Relaxed structures: ZnSnAsSb

Films of ZnSnAsSb with (010) faces were cut to different thicknesses. Each has the bulk's composition, and bare surfaces. Indices refer to the conventional cell of the ordered crystal (Cc). The in-plane lattice was held at the bulk's, and all atoms relaxed.

The (010) surface of ZnSnAsSb (Cc), 4.3 Å film, relaxed in HSE06:
8
Lattice="7.4904 0.0065 0 -2.484 7.0345 0 0 0 15.4003" pbc="T T F"
Sb 0.198 2.484 6.344
As 2.815 6.247 6.393
Sn 2.412 3.915 7.293
Zn 7.326 0.024 7.49
Zn 3.58 0.021 7.911
Sn -1.333 3.912 8.107
As -0.93 6.243 9.007
Sb 3.943 2.487 9.057

The (010) surface of ZnSnAsSb (Cc), 4.3 Å film, relaxed in PBEsol:
8
Lattice="7.4423 -0.0012 0 -2.4753 6.99 0 0 0 15.4003" pbc="T T F"
Sb 0.174 2.436 6.346
As 2.813 6.232 6.403
Sn 2.377 3.89 7.294
Zn 7.292 0.014 7.506
Zn 3.571 0.015 7.895
Sn -1.344 3.891 8.107
As -0.908 6.233 8.998
Sb 3.895 2.435 9.054

The (010) surface of ZnSnAsSb (Cc), 4.3 Å film, relaxed in r2SCAN:
8
Lattice="7.4703 -0.0002 0 -2.4837 7.0285 0 0 0 15.4003" pbc="T T F"
Sb 0.193 2.462 6.336
As 2.802 6.252 6.422
Sn 2.403 3.905 7.295
Zn 7.308 0.024 7.484
Zn 3.573 0.024 7.916
Sn -1.332 3.905 8.105
As -0.933 6.253 8.979
Sb 3.928 2.462 9.065

The (010) surface of ZnSnAsSb (Cc), 8.6 Å film, relaxed in HSE06:
16
Lattice="7.4904 0.0065 0 -2.484 7.0345 0 0 0 19.6911" pbc="T T F"
As 2.624 6.324 6.316
Sb -0.011 2.696 6.351
Sn 2.406 3.923 7.072
Zn 7.244 0.123 7.165
Zn 1.414 6.9 8.427
As -1.013 6.27 8.689
Sn -1.016 3.622 8.814
Sb 3.878 2.51 8.953
Sb 2.637 6.027 10.738
Sn 0.226 0.105 10.877
As 0.229 2.752 11.002
Zn 2.656 3.383 11.264
Zn 6.002 3.641 12.527
Sn 3.648 0.406 12.619
Sb -1.253 6.214 13.34
As 3.866 2.806 13.375

The (010) surface of ZnSnAsSb (Cc), 8.6 Å film, relaxed in PBEsol:
16
Lattice="7.4423 -0.0012 0 -2.4753 6.99 0 0 0 19.6911" pbc="T T F"
As 2.607 6.299 6.34
Sb -0.034 2.664 6.383
Sn 2.387 3.885 7.104
Zn 7.179 0.133 7.211
Zn 1.415 6.833 8.424
As -0.991 6.258 8.654
Sn -1.01 3.612 8.848
Sb 3.842 2.452 8.998
Sb 2.604 5.947 10.693
Sn 0.228 0.117 10.843
As 0.247 2.763 11.037
Zn 2.652 3.338 11.267
Zn 5.941 3.628 12.48
Sn 3.624 0.39 12.587
Sb -1.271 6.159 13.308
As 3.845 2.804 13.351

The (010) surface of ZnSnAsSb (Cc), 8.6 Å film, relaxed in r2SCAN:
16
Lattice="7.4703 -0.0002 0 -2.4837 7.0285 0 0 0 19.6911" pbc="T T F"
Sb -0.025 2.678 6.349
As 2.614 6.335 6.361
Sn 2.405 3.905 7.046
Zn 7.224 0.13 7.187
Zn 1.406 6.884 8.452
As -1.007 6.274 8.673
Sn -1.015 3.621 8.82
Sb 3.855 2.489 8.952
Sb 2.613 6.003 10.739
Sn 0.227 0.106 10.871
As 0.235 2.76 11.018
Zn 2.648 3.37 11.239
Zn 5.982 3.644 12.504
Sn 3.647 0.391 12.645
As 3.856 2.821 13.33
Sb -1.267 6.192 13.342

The (010) surface of ZnSnAsSb (Cc), 12.9 Å film, relaxed in HSE06:
24
Lattice="7.4904 0.0065 0 -2.484 7.0345 0 0 0 23.9818" pbc="T T F"
Sb -0.051 2.716 6.335
As 2.58 6.373 6.324
Sn 2.357 3.966 7.039
Zn 7.218 0.143 7.159
Zn 1.394 6.917 8.463
As -1.035 6.275 8.679
Sn -1.069 3.63 8.797
Sb 3.835 2.527 8.892
Sb 2.597 6.129 10.764
Sn 0.215 0.118 10.855
As 0.183 2.757 10.967
Zn 2.565 3.479 11.076
Zn -1.181 3.476 12.905
As 3.928 2.761 13.015
Sn 3.96 0.121 13.127
Sb -1.148 6.126 13.218
Sb 0.089 2.524 15.089
Sn 2.676 3.633 15.185
As 2.71 6.278 15.303
Zn -2.351 6.914 15.519
Zn 3.473 0.14 16.822
Sn -1.388 3.962 16.943
Sb 3.694 2.719 17.646
As -1.165 6.37 17.658

The (010) surface of ZnSnAsSb (Cc), 12.9 Å film, relaxed in PBEsol:
24
Lattice="7.4423 -0.0012 0 -2.4753 6.99 0 0 0 23.9818" pbc="T T F"
Sb -0.068 2.677 6.375
As 2.562 6.355 6.373
Sn 2.336 3.932 7.087
Zn 7.156 0.151 7.232
Zn 1.388 6.85 8.481
As -1.016 6.257 8.673
Sn -1.068 3.61 8.834
Sb 3.792 2.47 8.949
Sb 2.565 6.067 10.747
Sn 0.221 0.122 10.861
As 0.197 2.762 11.004
Zn 2.545 3.455 11.085
Zn -1.176 3.456 12.897
As 3.918 2.761 12.978
Sn 3.943 0.121 13.121
Sb -1.157 6.068 13.235
Sb 0.07 2.47 15.032
Sn 2.653 3.61 15.148
As 2.705 6.257 15.309
Zn -2.333 6.851 15.501
Zn 3.435 0.152 16.75
Sn -1.386 3.932 16.895
Sb 3.653 2.677 17.606
As -1.159 6.356 17.609

The (010) surface of ZnSnAsSb (Cc), 12.9 Å film, relaxed in r2SCAN:
24
Lattice="7.4703 -0.0002 0 -2.4837 7.0285 0 0 0 23.9818" pbc="T T F"
Sb -0.062 2.697 6.34
As 2.569 6.384 6.368
Sn 2.354 3.953 7.03
Zn 7.194 0.149 7.185
Zn 1.385 6.904 8.487
As -1.03 6.281 8.661
Sn -1.069 3.63 8.808
Sb 3.81 2.507 8.91
Sn 0.218 0.119 10.849
Sb 2.577 6.103 10.762
As 0.19 2.764 10.986
Zn 2.556 3.47 11.08
Zn -1.179 3.47 12.902
As 3.925 2.764 12.995
Sn 3.953 0.119 13.133
Sb -1.159 6.103 13.22
Sb 0.075 2.507 15.072
Sn 2.667 3.629 15.174
As 2.705 6.281 15.321
Zn -2.35 6.904 15.494
Zn 3.459 0.149 16.797
Sn -1.382 3.953 16.951
Sb 3.673 2.697 17.642
As -1.166 6.384 17.614
